Relaxed structures: Mo2S2SeTe

The amount of As in a sheet of Mo2S2SeTe was varied, by putting it in place of one S atom (site 2 of 2) in cells of 36, 24 and 12 atoms. In each cell the atoms and the in-plane lattice relaxed.

A sheet of Mo2S2SeTe, relaxed in r2SCAN:
6
Lattice="5.6865 0 0 0 3.3069 0 0 0 16.7105" pbc="T T F"
Se 3.907 0 6.537
S 1.055 1.653 6.781
Mo 2.023 0 8.243
Mo 4.829 1.653 8.24
S 3.899 0 9.724
Te 1.053 1.653 10.171

A sheet of Mo2S2SeTe, relaxed in PBEsol:
6
Lattice="5.597 0 0 0 3.2575 0 0 0 16.7105" pbc="T T F"
Se 3.846 0 6.534
S 1.038 1.629 6.769
Mo 1.989 0 8.238
Mo 4.754 1.629 8.243
S 3.837 0 9.737
Te 1.039 1.629 10.176

A sheet of Mo2S2SeTe, relaxed in r2SCAN+rVV10:
6
Lattice="5.6618 0 0 0 3.2922 0 0 0 16.7105" pbc="T T F"
Se 3.89 0 6.536
S 1.05 1.646 6.776
Mo 2.014 0 8.242
Mo 4.809 1.646 8.241
S 3.882 0 9.729
Te 1.049 1.646 10.173

A sheet of Mo2S2SeTe, relaxed in HISS:
6
Lattice="5.609 0 0 0 3.2581 0 0 0 16.7105" pbc="T T F"
Se 3.853 0 6.557
S 1.041 1.629 6.791
Mo 1.995 0 8.245
Mo 4.763 1.629 8.24
S 3.846 0 9.715
Te 1.04 1.629 10.148

As substituting for S (site 2 of 2) in a sheet of Mo2S2SeTe, 8.33% As, relaxed in r2SCAN:
36
Lattice="5.7135 9.9775 0 -11.427 0 0 0 0 16.7105" pbc="T T F"
Se -7.479 3.333 6.543
Se -1.802 3.347 6.542
Se -1.765 9.971 6.543
Se 3.911 9.957 6.542
Se -7.509 6.64 6.551
Se -1.796 6.663 6.551
As -10.361 1.663 6.664
S -4.634 1.663 6.799
S -4.652 4.99 6.802
S 1.053 5.024 6.799
S -4.66 8.279 6.799
S 1.061 8.313 6.802
Mo -6.559 1.663 8.231
Mo -0.898 1.663 8.232
Mo -9.387 3.373 8.228
Mo -0.869 5.004 8.242
Mo -6.583 8.299 8.242
Mo -3.673 9.931 8.228
Mo -3.682 3.337 8.253
Mo -6.569 4.986 8.25
Mo -3.681 6.641 8.259
Mo 2.033 6.662 8.259
Mo -0.856 8.318 8.25
Mo 2.031 9.966 8.253
S -7.502 0.007 9.713
S -7.502 3.319 9.713
S -1.796 3.339 9.717
S -7.507 6.648 9.727
S -1.794 6.655 9.727
S 3.918 9.964 9.717
Te -10.369 1.663 10.104
Te -4.652 1.663 10.17
Te -4.657 4.986 10.183
Te 1.05 4.996 10.179
Te -4.663 8.307 10.179
Te 1.057 8.318 10.183

As substituting for S (site 2 of 2) in a sheet of Mo2S2SeTe, 8.33% As, relaxed in PBEsol:
36
Lattice="5.598 9.764 0 -11.196 0 0 0 0 16.7105" pbc="T T F"
Se -1.752 0.001 6.535
As -10.15 1.627 6.514
Se -7.359 3.26 6.54
Se -1.752 3.254 6.535
Se -7.347 6.514 6.546
Se -1.749 6.505 6.546
Se -1.761 9.759 6.54
S -4.564 1.627 6.782
S -4.558 4.88 6.774
S 1.043 4.887 6.765
S -4.555 8.132 6.765
S 1.04 8.138 6.774
Mo -3.606 0 8.248
Mo -0.844 1.627 8.25
Mo -9.22 3.262 8.241
Mo -3.606 3.255 8.248
Mo -0.831 4.87 8.247
Mo -6.429 8.149 8.247
Mo -3.622 9.757 8.241
Mo -6.449 1.627 8.253
Mo -6.437 4.883 8.252
Mo -3.607 6.508 8.253
Mo 1.991 6.511 8.253
Mo -0.839 8.136 8.252
S -1.759 0.002 9.746
S -7.362 3.258 9.74
S -1.759 3.253 9.746
S -7.351 6.52 9.743
S -1.753 6.499 9.743
S -1.764 9.761 9.74
Te -10.165 1.627 10.162
Te -4.568 1.627 10.184
Te -4.561 4.879 10.191
Te 1.043 4.888 10.195
Te -4.555 8.131 10.195
Te 1.037 8.14 10.191

As substituting for S (site 2 of 2) in a sheet of Mo2S2SeTe, 8.33% As, relaxed in r2SCAN+rVV10:
36
Lattice="5.6738 9.9172 0 -11.3475 0 0 0 0 16.7105" pbc="T T F"
Se -7.435 3.313 6.541
Se -1.787 3.326 6.539
Se -7.455 6.606 6.549
Se -1.781 6.617 6.549
Se -1.762 9.91 6.541
Se 3.886 9.897 6.539
As -10.278 1.653 6.638
S -4.601 1.653 6.786
S -4.625 4.967 6.788
S 1.047 4.997 6.783
S -4.626 8.226 6.783
S 1.049 8.256 6.788
Mo -6.51 1.653 8.227
Mo -0.883 1.653 8.229
Mo -3.662 3.324 8.247
Mo -9.333 3.361 8.23
Mo -0.855 4.97 8.249
Mo -6.529 8.253 8.249
Mo -3.659 9.861 8.23
Mo 2.012 9.899 8.247
Mo -6.525 4.957 8.255
Mo -3.65 6.601 8.261
Mo 2.023 6.622 8.261
Mo -0.851 8.265 8.255
S -7.454 0.009 9.722
S -7.454 3.297 9.722
S -1.784 3.316 9.726
S -7.452 6.612 9.74
S -1.778 6.611 9.74
S 3.889 9.907 9.726
Te -10.301 1.653 10.108
Te -4.619 1.653 10.167
Te -4.624 4.957 10.19
Te 1.047 4.968 10.193
Te -4.627 8.255 10.193
Te 1.049 8.266 10.19

As substituting for S (site 2 of 2) in a sheet of Mo2S2SeTe, 12.5% As, spin-polarized, relaxed in r2SCAN:
24
Lattice="5.7238 -6.6677 0 5.7238 6.6677 0 0 0 16.7105" pbc="T T F"
Se 3.915 -3.316 6.55
Se 3.956 0 6.544
Se 9.639 -0.018 6.55
Se 3.956 3.334 6.544
As 6.789 -5.001 6.706
S 6.783 -1.635 6.798
S 6.798 1.667 6.809
S 6.783 4.969 6.798
Mo 4.812 -5.001 8.241
Mo 7.772 -3.282 8.232
Mo 4.864 -1.657 8.244
Mo 2.048 -0.052 8.232
Mo 4.871 1.667 8.238
Mo 4.864 4.991 8.244
Mo 7.756 0 8.262
Mo 7.756 3.334 8.262
S 3.923 -3.319 9.725
S 3.934 0.003 9.716
S 9.647 -0.015 9.725
S 3.934 3.331 9.716
Te 6.784 -5.001 10.102
Te 6.776 -1.662 10.184
Te 6.782 1.667 10.18
Te 6.776 4.995 10.184

As substituting for S (site 2 of 2) in a sheet of Mo2S2SeTe, 12.5% As, spin-polarized, relaxed in PBEsol:
24
Lattice="5.5851 -6.5323 0 5.5851 6.5323 0 0 0 16.7105" pbc="T T F"
Se 3.85 -3.261 6.55
Se 3.831 -0.012 6.549
Se 9.435 -0.005 6.55
Se 3.831 3.278 6.549
As 6.632 -4.899 6.552
S 6.62 -1.609 6.753
S 6.624 1.633 6.791
S 6.62 4.875 6.753
Mo 7.537 -3.225 8.236
Mo 1.952 -0.041 8.236
Mo 4.737 1.633 8.244
Mo 4.743 -4.899 8.264
Mo 4.77 -1.637 8.255
Mo 7.571 -0.005 8.256
Mo 7.571 3.271 8.256
Mo 4.77 4.904 8.255
S 3.823 -0.008 9.732
S 3.823 3.274 9.732
S 3.834 -3.263 9.753
S 9.419 -0.004 9.753
Te 6.626 -4.899 10.153
Te 6.624 -1.622 10.213
Te 6.61 1.633 10.189
Te 6.624 4.888 10.213

As substituting for S (site 2 of 2) in a sheet of Mo2S2SeTe, 12.5% As, spin-polarized, relaxed in r2SCAN+rVV10:
24
Lattice="5.6956 -6.6374 0 5.6956 6.6374 0 0 0 16.7105" pbc="T T F"
Se 3.897 -3.301 6.548
Se 3.936 -0.001 6.542
Se 9.593 -0.018 6.548
Se 3.936 3.319 6.542
As 6.755 -4.978 6.7
S 6.749 -1.627 6.791
S 6.764 1.659 6.802
S 6.749 4.945 6.791
Mo 4.79 -4.978 8.243
Mo 7.731 -3.267 8.231
Mo 4.842 -1.651 8.245
Mo 2.036 -0.052 8.231
Mo 4.847 1.659 8.239
Mo 4.842 4.969 8.245
Mo 7.717 0 8.261
Mo 7.717 3.318 8.261
S 3.903 -3.304 9.731
S 3.914 0.003 9.722
S 9.599 -0.015 9.731
S 3.914 3.316 9.722
Te 6.751 -4.978 10.106
Te 6.744 -1.654 10.186
Te 6.748 1.659 10.182
Te 6.744 4.972 10.186

As substituting for S (site 2 of 2) in a sheet of Mo2S2SeTe, 12.5% As, spin-polarized, relaxed in HISS:
24
Lattice="5.6386 -6.5744 0 5.6386 6.5744 0 0 0 16.7105" pbc="T T F"
Se 3.857 -3.271 6.567
Se 3.9 -0.002 6.561
Se 9.496 -0.017 6.567
Se 3.9 3.29 6.561
As 6.688 -4.931 6.734
S 6.681 -1.607 6.8
S 6.696 1.644 6.813
S 6.681 4.894 6.8
Mo 4.734 -4.931 8.246
Mo 7.657 -3.226 8.234
Mo 4.794 -1.635 8.244
Mo 2.019 -0.061 8.234
Mo 4.798 1.644 8.237
Mo 4.794 4.923 8.244
Mo 7.638 0.001 8.262
Mo 7.638 3.287 8.262
S 3.861 -3.269 9.721
S 3.878 0.002 9.709
S 9.5 -0.018 9.721
S 3.878 3.285 9.709
Te 6.685 -4.931 10.078
Te 6.675 -1.636 10.163
Te 6.681 1.644 10.155
Te 6.675 4.923 10.163

As substituting for S (site 2 of 2) in a sheet of Mo2S2SeTe, 25% As, relaxed in r2SCAN:
12
Lattice="5.7633 3.3661 0 -5.7633 3.3661 0 0 0 16.7105" pbc="T T F"
Se -1.794 3.364 6.559
Se 3.97 3.368 6.559
As 1.08 1.683 6.717
S 1.074 5.049 6.835
Mo -0.871 5.049 8.231
Mo -0.901 1.683 8.257
Mo -3.709 3.336 8.251
Mo 2.055 3.396 8.251
S 3.959 3.348 9.711
S -1.805 3.384 9.711
Te 1.065 1.683 10.127
Te 1.048 5.049 10.184

As substituting for S (site 2 of 2) in a sheet of Mo2S2SeTe, 25% As, relaxed in PBEsol:
12
Lattice="5.5465 3.2734 0 -5.5465 3.2734 0 0 0 16.7105" pbc="T T F"
As 1.044 1.637 6.521
Se -1.734 3.276 6.57
Se 3.813 3.271 6.57
S 1.029 4.91 6.747
Mo -0.797 1.637 8.274
Mo -3.621 3.245 8.264
Mo 1.925 3.302 8.264
Mo -0.794 4.91 8.251
S -1.742 3.271 9.743
S 3.805 3.276 9.743
Te 1.03 1.637 10.202
Te 1.019 4.91 10.244

As substituting for S (site 2 of 2) in a sheet of Mo2S2SeTe, 25% As, relaxed in r2SCAN+rVV10:
12
Lattice="5.7349 3.35 0 -5.7349 3.35 0 0 0 16.7105" pbc="T T F"
Se -1.785 3.348 6.558
Se 3.95 3.352 6.558
As 1.074 1.675 6.71
S 1.069 5.025 6.827
Mo -0.865 5.025 8.232
Mo -0.894 1.675 8.258
Mo -3.693 3.319 8.25
Mo 2.042 3.381 8.25
S 3.939 3.332 9.717
S -1.796 3.368 9.717
Te 1.06 1.675 10.129
Te 1.043 5.025 10.187
